Relaxed structures from a DFT study of Al on B's site in BN (P63/mmc)

They can include metastable forms and reference structures, such as a clean host or a free molecule. Learned potentials proposed many of the starting structures, and made any amorphous part.

A periodic cell (AlB47N48), relaxed in HSE06:
96
Lattice="3.7508 -6.4965 6.5286 -7.5016 0 6.5286 -5.001 -8.662 0" pbc="T T T"
N -3.747 -3.581 1.502
B -2.502 -2.885 1.506
N -2.524 -1.46 1.503
B -1.256 -5.055 1.613
N -1.251 -3.61 1.573
B -0.002 -2.883 1.614
B -3.703 -9.421 1.731
B -2.445 -7.24 1.73
N -2.502 -5.775 1.704
B -3.751 -5.001 1.712
N 0 -1.444 1.704
B -1.294 -0.749 1.711
N -6.418 -8.03 1.958
N -3.587 -8.035 1.953
N -5.008 -5.584 1.962
Al -5.002 -7.219 2.575
N -5.002 -7.218 4.657
B -3.749 -12.274 4.907
N -2.499 -11.551 4.909
N -5 -11.549 4.912
B -7.509 -10.108 4.915
B -5.001 -10.111 4.917
B -2.493 -10.112 4.914
N -8.753 -9.383 4.899
N -6.253 -9.385 4.923
N -3.749 -9.385 4.92
N -1.249 -9.384 4.885
B -6.282 -7.957 4.862
B -3.721 -7.957 4.854
B -8.761 -7.941 4.92
B -1.241 -7.944 4.894
N -7.503 -7.218 4.927
N -2.498 -7.218 4.907
N 0.002 -7.218 4.875
B -7.508 -5.771 4.92
B -2.496 -5.772 4.904
B 0.003 -5.774 4.889
B -5.002 -5.74 4.858
N -6.252 -5.051 4.924
N -1.25 -5.052 4.896
N 1.252 -5.053 4.891
N -3.75 -5.05 4.916
B -6.254 -3.601 4.91
B -3.752 -3.601 4.91
B -1.249 -3.609 4.905
N -5.002 -2.886 4.895
N -2.5 -2.887 4.906
B -5.004 -1.442 4.893
B -1.258 -9.37 8.039
N -1.265 -7.933 8.028
B -0.016 -7.219 8.04
N -6.254 -12.272 8.119
B -7.497 -11.554 8.104
N -9.972 -10.143 8.093
N -7.49 -10.113 8.096
N -5.003 -10.104 8.111
N -2.524 -10.064 8.066
B -8.735 -9.395 8.094
B -6.246 -9.386 8.096
B -3.766 -9.363 8.072
N -8.706 -7.949 8.091
N -6.238 -7.941 8.082
N -3.761 -7.925 8.063
B -7.48 -7.218 8.091
B -5.003 -7.21 8.093
B -2.509 -7.212 8.057
N -7.501 -5.775 8.119
N -5.01 -5.771 8.098
N -2.519 -5.774 8.078
N -0.047 -5.776 8.07
B -3.759 -5.056 8.096
B -1.275 -5.052 8.083
B -6.258 -5.048 8.113
N -6.252 -3.61 8.123
N -3.743 -3.621 8.098
B -4.99 -2.908 8.098
N -3.757 -12.268 8.249
B -5 -11.551 8.152
B -3.809 -13.733 8.259
B -2.514 -11.489 8.259
B -7.505 -14.437 11.426
N -8.751 -13.714 11.423
N -6.253 -13.716 11.437
B -8.75 -12.273 11.429
B -6.254 -12.273 11.433
N -7.501 -11.55 11.419
N -5.002 -11.549 11.437
B -7.499 -10.108 11.411
B -5.001 -10.104 11.419
N -6.25 -9.385 11.398
N -3.751 -9.382 11.421
B -6.249 -7.941 11.402
B -3.751 -7.937 11.413
N -5.001 -7.218 11.402
N -2.5 -7.218 11.414
B -4.999 -5.775 11.417

A periodic cell (AlB47N48, charge -1, net moment 1 μB), relaxed in HSE06:
96
Lattice="3.7508 -6.4965 6.5286 -7.5016 0 6.5286 -5.001 -8.662 0" pbc="T T T"
B -3.756 -5.018 1.413
N -2.505 -5.779 1.568
B -1.258 -5.057 1.587
N -1.249 -3.608 1.604
B -2.498 -2.88 1.56
N -2.514 -1.452 1.625
B -2.458 -7.243 1.71
B -0.003 -2.875 1.684
B -3.714 -9.393 1.839
N 0 -1.438 1.821
B -1.284 -0.723 1.842
N -3.606 -7.999 2.024
N -6.401 -7.995 2.054
Al -4.997 -6.981 2.496
B -5.001 -5.796 4.588
N -3.74 -5.05 4.81
N -6.262 -5.049 4.807
B -6.255 -3.617 4.838
N -5.001 -2.888 4.836
B -3.749 -12.272 4.914
N -5.001 -11.555 4.944
N -2.499 -11.552 4.89
B -2.498 -10.112 4.926
N -8.754 -9.384 4.923
N -1.251 -9.382 4.888
B -8.751 -7.938 4.932
B -1.252 -7.938 4.904
N -5.003 -7.263 4.903
N -2.501 -7.219 4.93
N 0 -7.215 4.889
B -7.498 -5.766 4.89
B -2.505 -5.768 4.89
B 0.002 -5.772 4.907
N -1.247 -5.054 4.913
N 1.254 -5.052 4.899
B -3.75 -3.62 4.854
B -1.252 -3.612 4.925
N -2.501 -2.89 4.918
B -5.002 -1.448 4.88
B -7.507 -10.113 4.956
B -5.002 -10.115 4.986
N -6.256 -9.4 5.017
N -3.747 -9.399 4.993
B -6.261 -7.96 4.978
B -3.744 -7.96 4.961
N -7.502 -7.217 4.954
N -1.256 -12.156 7.815
B -2.503 -11.512 7.96
N -2.52 -10.071 8.007
N 0.009 -10.075 7.983
B -1.255 -9.376 8.016
N -6.255 -12.279 8.133
N -3.75 -12.276 8.122
B -7.5 -11.56 8.134
B -4.996 -11.56 8.124
N -7.493 -10.119 8.139
N -5.002 -10.112 8.119
B -8.741 -9.398 8.149
B -6.247 -9.393 8.127
B -3.762 -9.372 8.088
N -8.71 -7.955 8.115
N -6.241 -7.948 8.126
N -3.76 -7.933 8.12
N -1.262 -7.938 8.079
B -7.484 -7.223 8.112
B -5.004 -7.215 8.126
B -2.508 -7.22 8.1
B -0.012 -7.223 8.118
N -7.503 -5.778 8.134
N -5.012 -5.776 8.135
N -2.519 -5.781 8.108
N -0.043 -5.783 8.11
B -6.259 -5.051 8.14
B -3.762 -5.061 8.12
B -1.273 -5.059 8.104
N -3.748 -3.623 8.128
N -9.983 -10.134 8.181
N -6.255 -3.61 8.169
B -4.996 -2.903 8.155
B -3.795 -13.738 8.258
B -7.501 -14.434 11.415
N -8.75 -13.714 11.396
N -6.251 -13.712 11.426
B -8.749 -12.272 11.422
B -6.252 -12.267 11.416
N -7.5 -11.544 11.391
N -5.004 -11.545 11.42
B -7.501 -10.102 11.398
B -5 -10.102 11.401
N -6.251 -9.378 11.391
N -3.753 -9.379 11.401
B -6.251 -7.935 11.408
B -3.75 -7.937 11.409
N -5 -7.215 11.413
N -2.499 -7.216 11.412
B -4.997 -5.772 11.415

A periodic cell (AlB47N48, charge -2), relaxed in HSE06:
96
Lattice="3.7508 -6.4965 6.5286 -7.5016 0 6.5286 -5.001 -8.662 0" pbc="T T T"
B -3.768 -5.023 1.318
N -2.51 -5.779 1.502
B -1.264 -5.059 1.568
N -1.251 -3.61 1.598
B -2.501 -2.881 1.56
N -2.513 -1.452 1.632
B -2.475 -7.245 1.663
B -0.003 -2.876 1.681
B -3.725 -9.38 1.808
N -0.003 -1.441 1.803
B -1.277 -0.708 1.816
N -3.633 -7.985 1.944
N -6.373 -7.978 1.981
Al -4.994 -6.87 2.477
B -5 -5.868 4.414
N -6.261 -5.052 4.796
N -3.741 -5.055 4.803
B -6.252 -3.637 4.84
N -5 -2.89 4.829
B -3.75 -12.27 4.9
N -5 -11.555 4.95
N -2.501 -11.549 4.857
B -2.503 -10.108 4.923
N -8.752 -9.385 4.936
N -1.253 -9.379 4.882
B -8.741 -7.936 4.936
B -1.263 -7.932 4.908
N -0.003 -7.214 4.888
B -7.484 -5.761 4.899
B -2.518 -5.762 4.904
B -0.001 -5.769 4.909
N -1.245 -5.052 4.929
N 1.254 -5.051 4.888
B -3.751 -3.641 4.859
B -1.253 -3.611 4.939
N -2.501 -2.892 4.939
B -4.999 -1.455 4.881
B -7.503 -10.116 4.985
B -5.003 -10.113 5.026
N -3.747 -9.402 5.04
N -7.498 -7.217 4.979
N -2.507 -7.218 4.956
N -6.257 -9.403 5.08
B -3.766 -7.951 5.07
B -6.24 -7.95 5.092
N -5.002 -7.26 5.135
N -1.257 -12.157 7.619
B -2.489 -11.517 7.873
N -2.517 -10.075 8.003
N 0.008 -10.078 7.966
B -1.254 -9.378 8.02
N -6.252 -12.281 8.14
N -3.743 -12.277 8.062
B -4.988 -11.565 8.116
N -4.999 -10.116 8.139
B -3.757 -9.377 8.112
N -8.715 -7.957 8.119
N -1.261 -7.94 8.103
B -7.487 -7.227 8.131
B -2.508 -7.224 8.132
B -0.009 -7.225 8.129
N -7.507 -5.782 8.143
N -2.518 -5.784 8.133
N -0.039 -5.785 8.109
B -3.763 -5.064 8.141
B -1.27 -5.063 8.113
N -3.75 -3.624 8.144
B -3.779 -13.74 8.214
B -7.499 -11.564 8.15
N -9.986 -10.132 8.186
N -7.493 -10.123 8.162
B -8.743 -9.399 8.16
B -6.246 -9.397 8.156
N -6.243 -7.953 8.168
N -3.758 -7.938 8.166
B -5.004 -7.219 8.151
N -5.012 -5.779 8.171
B -6.261 -5.056 8.152
N -6.255 -3.614 8.175
B -4.998 -2.901 8.166
B -7.498 -14.434 11.402
N -8.748 -13.714 11.368
N -6.248 -13.711 11.41
B -8.75 -12.27 11.409
B -6.249 -12.265 11.402
N -7.5 -11.542 11.361
N -5.005 -11.542 11.422
B -7.504 -10.099 11.383
B -5 -10.101 11.405
N -6.253 -9.375 11.386
N -3.753 -9.379 11.415
B -6.254 -7.933 11.406
B -3.749 -7.94 11.414
N -5.001 -7.213 11.413
N -2.498 -7.216 11.41
B -4.995 -5.769 11.402

A periodic cell (AlB47N48, charge +1, net moment 1 μB), relaxed in HSE06:
96
Lattice="3.7508 -6.4965 6.5286 -7.5016 0 6.5286 -5.001 -8.662 0" pbc="T T T"
N -3.748 -3.585 1.547
B -2.501 -2.896 1.548
N -2.514 -1.456 1.539
B -1.258 -5.063 1.62
N -1.254 -3.614 1.586
B 0.001 -2.898 1.595
N 0.005 -1.45 1.638
B -1.266 -0.779 1.633
B -3.698 -9.421 1.694
B -2.456 -7.245 1.715
N -2.511 -5.781 1.702
B -3.754 -5.013 1.7
N -6.396 -8.015 1.883
N -3.613 -8.036 1.933
N -5.022 -5.615 1.916
Al -4.973 -7.205 2.651
N -4.999 -7.216 4.659
B -3.748 -12.273 4.903
N -2.499 -11.551 4.909
N -4.999 -11.546 4.906
B -7.511 -10.11 4.909
B -4.999 -10.111 4.914
B -2.488 -10.113 4.916
N -8.751 -9.381 4.892
N -6.253 -9.384 4.904
N -3.746 -9.386 4.925
N -1.247 -9.383 4.897
B -6.283 -7.958 4.872
B -3.714 -7.961 4.877
B -8.763 -7.941 4.907
B -1.237 -7.943 4.903
N -7.501 -7.218 4.901
N -2.497 -7.219 4.921
N 0.004 -7.216 4.887
B -7.509 -5.768 4.908
B -2.494 -5.771 4.916
B 0.004 -5.773 4.892
B -5 -5.732 4.878
N -1.25 -5.052 4.904
N 1.253 -5.053 4.895
N -6.252 -5.05 4.918
N -3.749 -5.049 4.925
B -6.254 -3.598 4.909
B -3.752 -3.599 4.917
B -1.248 -3.608 4.905
N -5.002 -2.885 4.9
N -2.499 -2.887 4.908
B -5.003 -1.441 4.893
N -6.256 -12.268 8.122
B -7.505 -11.549 8.113
B -5.012 -11.537 8.126
N -9.975 -10.143 8.087
N -7.493 -10.111 8.1
N -5.005 -10.097 8.105
N -2.521 -10.062 8.081
B -8.737 -9.393 8.096
B -6.252 -9.381 8.101
B -3.768 -9.358 8.086
B -1.253 -9.369 8.079
N -8.716 -7.949 8.091
N -6.242 -7.939 8.088
N -3.758 -7.922 8.088
N -1.256 -7.928 8.08
B -7.486 -7.219 8.097
B -5.005 -7.208 8.11
B -2.509 -7.207 8.098
B -0.015 -7.217 8.084
N -7.506 -5.777 8.123
N -5.011 -5.771 8.113
N -2.516 -5.772 8.117
N -0.037 -5.769 8.099
B -6.261 -5.054 8.12
B -3.761 -5.054 8.12
B -1.282 -5.043 8.114
N -6.253 -3.616 8.118
N -3.746 -3.62 8.111
B -4.992 -2.911 8.098
B -3.823 -13.693 8.179
N -3.76 -12.257 8.171
B -2.514 -11.486 8.215
B -7.505 -14.436 11.42
N -8.75 -13.712 11.419
N -6.253 -13.715 11.427
B -8.748 -12.272 11.425
B -6.252 -12.272 11.424
N -7.497 -11.55 11.418
N -5 -11.548 11.425
B -7.497 -10.108 11.412
B -4.999 -10.102 11.413
N -6.248 -9.384 11.4
N -3.749 -9.38 11.417
B -6.248 -7.941 11.403
B -3.751 -7.935 11.41
N -5 -7.217 11.406
N -2.498 -7.218 11.413
B -4.996 -5.774 11.411

A periodic cell (AlB47N48, charge +1, net moment 1 μB), relaxed in HSE06:
96
Lattice="3.7508 -6.4965 6.5286 -7.5016 0 6.5286 -5.001 -8.662 0" pbc="T T T"
N -3.746 -3.592 1.539
B -2.492 -2.883 1.544
N -2.519 -1.458 1.536
N -2.493 -5.777 1.648
B -3.711 -5.013 1.639
B -1.242 -5.05 1.598
N -1.247 -3.606 1.582
B 0.006 -2.878 1.615
B -3.704 -9.409 1.709
B -2.443 -7.247 1.698
N 0.001 -1.436 1.693
B -1.282 -0.742 1.685
N -6.396 -8.002 1.899
N -3.602 -8.013 1.919
N -5.009 -5.615 1.887
Al -4.999 -7.25 2.655
N -5 -7.219 4.652
B -3.749 -12.273 4.905
N -5.002 -11.55 4.911
N -2.498 -11.55 4.914
B -7.51 -10.108 4.914
B -5.001 -10.114 4.918
B -2.492 -10.112 4.915
N -8.754 -9.384 4.901
N -6.252 -9.384 4.922
N -3.75 -9.385 4.925
N -1.247 -9.385 4.9
B -6.287 -7.959 4.876
B -3.714 -7.961 4.874
B -8.762 -7.943 4.914
B -1.24 -7.944 4.901
N -7.504 -7.217 4.914
N -2.497 -7.217 4.911
N 0.001 -7.219 4.885
B -7.51 -5.771 4.901
B -2.492 -5.771 4.899
B 0.003 -5.775 4.891
B -5.002 -5.737 4.862
N -3.751 -5.051 4.89
N -1.25 -5.051 4.894
N 1.249 -5.051 4.895
N -6.252 -5.05 4.888
B -6.254 -3.597 4.893
B -3.752 -3.599 4.899
B -1.252 -3.608 4.902
N -5.001 -2.885 4.886
N -2.502 -2.885 4.903
B -5.007 -1.438 4.894
N -6.26 -12.274 8.122
B -7.503 -11.553 8.115
B -5.016 -11.548 8.134
N -9.975 -10.133 8.102
N -7.492 -10.113 8.11
N -5.006 -10.104 8.12
N -2.523 -10.079 8.1
B -8.734 -9.394 8.107
B -6.253 -9.383 8.111
B -3.775 -9.364 8.108
B -1.258 -9.372 8.082
N -8.707 -7.948 8.098
N -6.24 -7.94 8.095
N -3.762 -7.93 8.096
N -1.264 -7.943 8.075
B -7.479 -7.215 8.099
B -5.005 -7.209 8.111
B -2.514 -7.214 8.094
B -0.014 -7.224 8.076
N -7.498 -5.771 8.117
N -5.008 -5.771 8.1
N -2.519 -5.779 8.098
N -0.046 -5.78 8.09
B -3.76 -5.054 8.109
B -1.28 -5.052 8.099
B -6.255 -5.046 8.116
N -6.251 -3.607 8.122
N -3.748 -3.618 8.108
B -4.992 -2.901 8.107
B -3.812 -13.733 8.215
N -3.767 -12.27 8.179
B -2.553 -11.5 8.184
B -7.505 -14.436 11.427
N -8.752 -13.715 11.424
N -6.252 -13.714 11.435
B -8.75 -12.276 11.427
B -6.253 -12.271 11.427
N -7.501 -11.55 11.426
N -5 -11.55 11.423
B -7.496 -10.108 11.415
B -5.002 -10.104 11.412
N -6.249 -9.383 11.403
N -3.751 -9.383 11.414
B -6.247 -7.939 11.408
B -3.752 -7.937 11.414
N -5 -7.216 11.41
N -2.502 -7.216 11.418
B -5.002 -5.773 11.421

A periodic cell (AlB47N48, charge +1, net moment 1 μB), relaxed in DD-RSH-CAM:
96
Lattice="3.7508 -6.4965 6.5286 -7.5016 0 6.5286 -5.001 -8.662 0" pbc="T T T"
N -2.49 -5.777 1.638
B -3.691 -5.001 1.641
B -1.237 -5.048 1.594
N -3.745 -3.59 1.559
N -1.246 -3.607 1.588
B -2.489 -2.882 1.556
B 0.006 -2.878 1.621
N -2.521 -1.46 1.553
B -3.706 -9.412 1.71
B -2.44 -7.249 1.689
N 0.002 -1.438 1.697
B -1.285 -0.742 1.696
N -6.398 -8.005 1.895
N -3.604 -8.009 1.897
N -5.005 -5.605 1.9
Al -4.998 -7.269 2.64
N -5 -7.218 4.638
B -3.749 -12.273 4.904
N -2.498 -11.55 4.916
N -5.002 -11.549 4.911
B -7.511 -10.107 4.916
B -5.001 -10.113 4.915
B -2.491 -10.112 4.913
N -8.754 -9.383 4.903
N -6.252 -9.383 4.92
N -3.748 -9.385 4.92
N -1.247 -9.386 4.903
B -6.289 -7.96 4.868
B -3.712 -7.962 4.863
B -8.764 -7.943 4.916
B -1.239 -7.945 4.903
N -7.504 -7.218 4.914
N -2.497 -7.217 4.908
N 0.001 -7.218 4.89
B -7.509 -5.771 4.902
B -2.492 -5.771 4.898
B 0.003 -5.775 4.893
B -5.002 -5.735 4.86
N -1.251 -5.051 4.893
N 1.249 -5.051 4.896
N -6.25 -5.049 4.884
N -3.751 -5.05 4.883
B -6.254 -3.595 4.897
B -3.752 -3.597 4.901
B -1.252 -3.607 4.903
N -5.001 -2.884 4.887
N -2.502 -2.885 4.902
B -5.007 -1.438 4.898
N -6.26 -12.273 8.113
B -7.505 -11.554 8.11
B -5.019 -11.548 8.127
N -9.975 -10.134 8.109
N -7.491 -10.113 8.107
N -5.006 -10.105 8.114
N -2.523 -10.077 8.11
B -8.734 -9.396 8.109
B -6.252 -9.385 8.107
B -3.776 -9.364 8.107
B -1.258 -9.367 8.092
N -8.704 -7.949 8.099
N -6.239 -7.942 8.092
N -3.761 -7.931 8.094
N -1.266 -7.94 8.081
B -7.477 -7.217 8.097
B -5.004 -7.21 8.109
B -2.514 -7.213 8.091
B -0.015 -7.222 8.083
N -7.496 -5.773 8.113
N -5.009 -5.773 8.097
N -2.522 -5.777 8.092
N -0.05 -5.78 8.089
B -3.762 -5.053 8.104
B -1.282 -5.053 8.093
B -6.254 -5.047 8.115
N -6.252 -3.609 8.125
N -3.749 -3.617 8.104
B -4.993 -2.902 8.109
B -3.812 -13.742 8.216
N -3.767 -12.272 8.175
B -2.569 -11.492 8.185
B -7.505 -14.435 11.427
N -8.753 -13.715 11.424
N -6.252 -13.714 11.434
B -8.75 -12.276 11.422
B -6.252 -12.272 11.428
N -7.5 -11.551 11.429
N -4.998 -11.55 11.424
B -7.496 -10.108 11.419
B -5.001 -10.104 11.417
N -6.249 -9.384 11.411
N -3.751 -9.382 11.417
B -6.248 -7.939 11.415
B -3.753 -7.936 11.419
N -5.001 -7.216 11.414
N -2.503 -7.216 11.421
B -5.001 -5.774 11.421

A periodic cell (AlB47N48), relaxed in DD-RSH-CAM:
96
Lattice="3.7508 -6.4965 6.5286 -7.5016 0 6.5286 -5.001 -8.662 0" pbc="T T T"
N -3.748 -3.578 1.539
B -2.503 -2.886 1.542
N -2.526 -1.463 1.541
B -1.254 -5.054 1.62
N -1.25 -3.61 1.591
B -0.001 -2.883 1.623
B -3.702 -9.422 1.718
B -2.443 -7.242 1.715
N -2.5 -5.775 1.697
B -3.75 -5 1.703
N 0.001 -1.445 1.701
B -1.295 -0.75 1.705
N -6.414 -8.027 1.914
N -3.59 -8.033 1.905
N -5.008 -5.591 1.911
Al -4.999 -7.219 2.518
N -5.001 -7.218 4.607
B -6.279 -7.956 4.827
B -3.722 -7.957 4.824
B -5.001 -5.742 4.824
B -3.749 -12.273 4.907
N -2.5 -11.55 4.909
N -5.001 -11.549 4.906
B -7.508 -10.108 4.903
B -5.001 -10.111 4.895
B -2.493 -10.111 4.904
N -8.753 -9.383 4.899
N -6.252 -9.384 4.894
N -3.749 -9.385 4.893
N -1.248 -9.385 4.892
B -8.759 -7.941 4.908
B -1.242 -7.944 4.892
N -7.502 -7.218 4.896
N -2.499 -7.218 4.885
N 0.001 -7.218 4.89
B -7.507 -5.772 4.896
B -2.496 -5.772 4.886
B 0.002 -5.774 4.897
N -6.251 -5.052 4.893
N -3.75 -5.051 4.888
N -1.251 -5.052 4.897
N 1.25 -5.052 4.901
B -6.254 -3.602 4.9
B -3.752 -3.602 4.899
B -1.25 -3.609 4.902
N -5.002 -2.886 4.895
N -2.501 -2.886 4.904
B -5.005 -1.441 4.899
N -6.255 -12.272 8.123
B -7.498 -11.555 8.112
N -9.97 -10.144 8.113
N -7.488 -10.114 8.107
N -5.003 -10.103 8.115
N -2.525 -10.062 8.088
B -8.732 -9.396 8.112
B -6.245 -9.386 8.106
B -3.766 -9.362 8.089
B -1.259 -9.367 8.073
N -8.703 -7.95 8.109
N -6.238 -7.94 8.093
N -3.762 -7.925 8.077
N -1.267 -7.931 8.063
B -7.479 -7.218 8.105
B -5.003 -7.209 8.101
B -2.511 -7.211 8.078
B -0.019 -7.219 8.076
N -7.499 -5.774 8.123
N -5.01 -5.771 8.1
N -2.52 -5.774 8.088
N -0.05 -5.777 8.095
B -3.76 -5.056 8.102
B -1.277 -5.052 8.098
B -6.258 -5.049 8.118
N -6.251 -3.612 8.128
N -3.744 -3.621 8.104
B -4.989 -2.908 8.111
B -3.81 -13.733 8.246
N -3.759 -12.267 8.236
B -5.001 -11.55 8.153
B -2.514 -11.489 8.242
B -7.505 -14.436 11.436
N -8.752 -13.714 11.43
N -6.252 -13.715 11.438
B -8.75 -12.273 11.437
B -6.253 -12.272 11.436
N -7.5 -11.55 11.43
N -5 -11.549 11.433
B -7.499 -10.108 11.424
B -5.001 -10.105 11.427
N -6.25 -9.384 11.416
N -3.75 -9.382 11.427
B -6.249 -7.941 11.42
B -3.752 -7.937 11.427
N -5.001 -7.217 11.42
N -2.501 -7.217 11.427
B -5 -5.774 11.431

A periodic cell (AlB47N48, charge -1, net moment 1 μB), relaxed in DD-RSH-CAM:
96
Lattice="3.7508 -6.4965 6.5286 -7.5016 0 6.5286 -5.001 -8.662 0" pbc="T T T"
B -3.757 -5.013 1.43
N -3.742 -3.577 1.479
N -2.504 -5.778 1.578
B -1.258 -5.056 1.595
N -1.249 -3.607 1.609
B -2.501 -2.879 1.571
N -2.516 -1.453 1.626
B -2.461 -7.244 1.704
B -0.001 -2.878 1.677
B -3.715 -9.397 1.814
N -0.001 -1.441 1.797
B -1.284 -0.724 1.814
N -6.391 -7.995 2.007
N -3.612 -8.003 1.985
Al -4.997 -7 2.467
B -5.002 -5.795 4.574
N -6.262 -5.05 4.812
N -3.742 -5.053 4.819
B -6.252 -3.619 4.845
N -5.001 -2.886 4.846
B -3.748 -12.273 4.915
N -4.998 -11.555 4.938
N -2.499 -11.55 4.899
B -7.505 -10.116 4.942
B -2.496 -10.111 4.924
N -8.751 -9.384 4.917
N -1.249 -9.379 4.897
B -8.752 -7.938 4.922
B -1.253 -7.935 4.904
N -5.001 -7.262 4.892
N -7.502 -7.22 4.937
N -2.504 -7.219 4.922
N 0.002 -7.216 4.895
B -7.498 -5.768 4.886
B -2.505 -5.768 4.888
B -0.001 -5.772 4.907
N -1.248 -5.051 4.912
N 1.251 -5.053 4.903
B -3.753 -3.623 4.859
B -1.251 -3.609 4.919
N -2.503 -2.893 4.915
B -5.002 -1.446 4.884
B -5.003 -10.115 4.968
N -6.256 -9.399 4.992
N -3.747 -9.401 4.976
B -6.258 -7.96 4.966
B -3.746 -7.962 4.956
N -1.254 -12.146 7.833
B -2.5 -11.508 7.969
N -2.522 -10.07 8.019
B -1.256 -9.373 8.034
N -6.254 -12.278 8.132
N -3.75 -12.273 8.123
B -7.5 -11.563 8.136
B -4.995 -11.559 8.125
N -7.491 -10.122 8.139
N -5.003 -10.111 8.115
B -6.247 -9.393 8.127
B -3.762 -9.371 8.091
N -8.713 -7.955 8.125
N -6.241 -7.947 8.126
N -3.761 -7.933 8.117
N -1.264 -7.936 8.087
B -7.485 -7.226 8.119
B -5.003 -7.215 8.126
B -2.511 -7.218 8.106
B -0.014 -7.222 8.126
N -7.504 -5.781 8.136
N -5.012 -5.776 8.137
N -2.519 -5.779 8.113
N -0.042 -5.781 8.119
B -6.261 -5.054 8.141
B -3.762 -5.061 8.124
B -1.272 -5.06 8.112
N -3.751 -3.623 8.134
B -3.792 -13.738 8.246
N -9.981 -10.133 8.183
B -8.736 -9.399 8.153
N -6.253 -3.613 8.17
B -4.996 -2.901 8.157
B -7.501 -14.434 11.423
N -8.748 -13.712 11.406
N -6.252 -13.711 11.428
B -8.75 -12.271 11.431
B -6.25 -12.266 11.422
N -7.499 -11.546 11.405
N -5.002 -11.542 11.421
B -7.502 -10.103 11.41
B -5.001 -10.099 11.407
N -6.253 -9.378 11.402
N -3.751 -9.38 11.404
B -6.249 -7.935 11.415
B -3.751 -7.938 11.415
N -5 -7.212 11.416
N -2.501 -7.216 11.415
B -4.997 -5.769 11.424

A periodic cell (AlB47N48, charge -2), relaxed in DD-RSH-CAM:
96
Lattice="3.7508 -6.4965 6.5286 -7.5016 0 6.5286 -5.001 -8.662 0" pbc="T T T"
B -3.768 -5.017 1.342
N -2.508 -5.779 1.512
B -1.263 -5.059 1.572
N -1.252 -3.61 1.6
B -2.502 -2.88 1.565
N -2.514 -1.453 1.631
B -2.472 -7.246 1.662
B -0.002 -2.878 1.677
B -3.722 -9.384 1.793
N -0.002 -1.442 1.786
B -1.278 -0.709 1.796
N -3.632 -7.99 1.921
N -6.372 -7.98 1.951
Al -4.993 -6.886 2.459
B -5 -5.869 4.416
N -6.261 -5.051 4.802
N -3.742 -5.056 4.811
B -6.253 -3.637 4.844
N -5 -2.891 4.836
B -3.75 -12.269 4.906
N -5 -11.555 4.948
N -2.501 -11.549 4.871
B -2.503 -10.109 4.927
N -8.752 -9.385 4.934
N -1.253 -9.379 4.891
B -8.741 -7.936 4.934
B -1.263 -7.931 4.911
N -0.002 -7.213 4.892
B -7.484 -5.759 4.897
B -2.519 -5.761 4.904
B -0.001 -5.768 4.911
N -1.245 -5.052 4.928
N 1.254 -5.05 4.892
B -3.751 -3.642 4.864
B -1.254 -3.611 4.937
N -2.501 -2.892 4.936
B -4.999 -1.455 4.883
B -7.503 -10.116 4.976
B -5.003 -10.113 5.014
N -3.747 -9.403 5.028
N -7.498 -7.217 4.972
N -2.507 -7.218 4.954
N -6.257 -9.404 5.062
B -6.24 -7.952 5.077
B -3.766 -7.953 5.058
N -5.002 -7.267 5.121
N -1.257 -12.144 7.65
B -2.49 -11.509 7.892
N -2.519 -10.07 8.009
N 0.008 -10.074 7.98
B -1.254 -9.376 8.028
N -6.253 -12.282 8.138
N -3.745 -12.274 8.065
B -4.99 -11.564 8.114
N -5 -10.115 8.132
B -6.246 -9.398 8.149
B -3.759 -9.374 8.106
N -8.714 -7.958 8.123
N -1.261 -7.938 8.104
B -7.487 -7.229 8.13
B -5.005 -7.219 8.144
B -2.509 -7.224 8.129
B -0.009 -7.224 8.13
N -7.506 -5.783 8.143
N -2.518 -5.784 8.134
N -0.041 -5.784 8.113
B -3.763 -5.066 8.143
B -1.271 -5.064 8.116
N -3.749 -3.626 8.149
B -3.782 -13.74 8.207
B -7.5 -11.565 8.15
N -9.983 -10.136 8.188
N -7.493 -10.124 8.16
B -8.742 -9.4 8.162
N -6.243 -7.953 8.161
N -3.759 -7.936 8.157
N -5.012 -5.779 8.171
B -6.261 -5.058 8.152
N -6.254 -3.615 8.177
B -4.997 -2.904 8.169
B -7.498 -14.433 11.407
N -8.747 -13.713 11.379
N -6.248 -13.71 11.415
B -8.75 -12.27 11.423
B -6.249 -12.263 11.409
N -7.5 -11.541 11.376
N -5.005 -11.541 11.423
B -7.504 -10.098 11.395
B -4.999 -10.1 11.406
N -6.253 -9.374 11.392
N -3.753 -9.377 11.411
B -6.253 -7.931 11.408
B -3.749 -7.939 11.411
N -5.001 -7.212 11.411
N -2.498 -7.216 11.409
B -4.995 -5.768 11.407
